Relaxed structures: InBF4

In InBF4, one F atom in 16 (site 3 of 3) was replaced by O, S or Se. All runs used one cell of 24 atoms, in which the atoms and the lattice relaxed.

InBF4 (Pnma), relaxed in PBE (Quantum ESPRESSO):
{"group": "Pnma", "cell": {"a": 9.262, "b": 5.794, "c": 7.482}, "sites": [["B", "4c", 0.0637, 0.25, 0.6884], ["F", "4c", 0.0734, 0.75, 0.3903], ["F", "4c", 0.1736, 0.25, 0.5577], ["F", "8d", 0.0796, 0.0506, 0.7982], ["In", "4c", 0.1858, 0.25, 0.1682]]}

O substituting for F (site 3 of 3) in InBF4 (Pnma), 1 in 16, spin-polarized, relaxed in PBE (Quantum ESPRESSO):
24
Lattice="-0.1628 5.7263 0.3019 -0.2949 0.4012 7.6426 9.2999 -0.272 -0.3664" pbc="T T T"
F 3.154 4.265 0.413
F 5.402 4.146 0.977
In 1.936 1.418 1.12
F 8.579 3.037 1.063
F 8.297 5.325 1.189
B 4.077 4.252 1.485
B 8.743 4.139 1.916
F 3.947 5.44 2.234
F 3.821 3.136 2.315
F 0.798 4.59 2.605
In 6.698 1.434 2.993
F 7.968 4.005 3.07
F 0.572 1.435 4.187
O 7.861 0.832 5.02
F 4.89 0.689 5.233
In 2.151 4.336 5.19
F 5.294 2.969 5.411
B -0.026 1.331 5.47
B 4.85 1.833 6.102
F 0.302 2.543 6.189
F 0.465 5.982 6.496
F 3.547 2.017 6.568
In 6.812 5.261 6.739
F 5.739 1.537 7.18

S substituting for F (site 3 of 3) in InBF4 (Pnma), 1 in 16, spin-polarized, relaxed in PBE (Quantum ESPRESSO):
24
Lattice="0 5.2325 0 0.1399 0 7.7833 10.3989 0 0.1783" pbc="T T T"
F 3.407 3.924 0.7
F 9.281 2.772 1.43
F 5.622 3.924 1.396
F 9.281 5.077 1.43
In 1.648 1.308 1.79
B 4.278 3.924 1.819
B 9.435 3.924 2.204
In 6.849 1.308 2.322
F 4.026 2.771 2.6
F 4.026 5.077 2.6
F 0.303 3.924 2.666
F 8.418 3.924 3.237
F 2.003 1.308 4.615
S 9.661 1.308 5.344
F 6.592 0.149 5.519
F 6.592 2.468 5.519
In 9.164 3.924 5.647
B 1.151 1.308 5.743
In 3.834 3.924 5.686
B 6.261 1.308 6.265
F 1.404 0.154 6.508
F 4.862 1.308 6.509
F 1.404 2.463 6.508
F 6.962 1.308 7.482

Se substituting for F (site 3 of 3) in InBF4 (Pnma), 1 in 16, spin-polarized, relaxed in PBE (Quantum ESPRESSO):
24
Lattice="0 5.3534 0 0.3607 0 7.8619 10.3665 0 0.4899" pbc="T T T"
F 3.417 4.015 0.812
F 5.619 4.015 1.545
F 9.109 2.86 1.644
F 9.109 5.17 1.644
B 4.266 4.015 1.948
In 1.575 1.338 2.087
In 6.762 1.338 2.449
B 9.318 4.015 2.398
F 0.263 4.015 2.456
F 4.005 2.861 2.722
F 4.005 5.169 2.722
F 8.384 4.015 3.507
F 2.505 1.338 4.95
Se 9.969 1.338 5.417
F 6.757 0.177 5.781
F 6.757 2.5 5.781
In 9.274 4.015 5.846
B 1.521 1.338 5.949
In 4.092 4.015 5.984
B 6.468 1.338 6.544
F 1.604 0.183 6.723
F 1.604 2.493 6.723
F 5.094 1.338 6.876
F 7.252 1.338 7.714
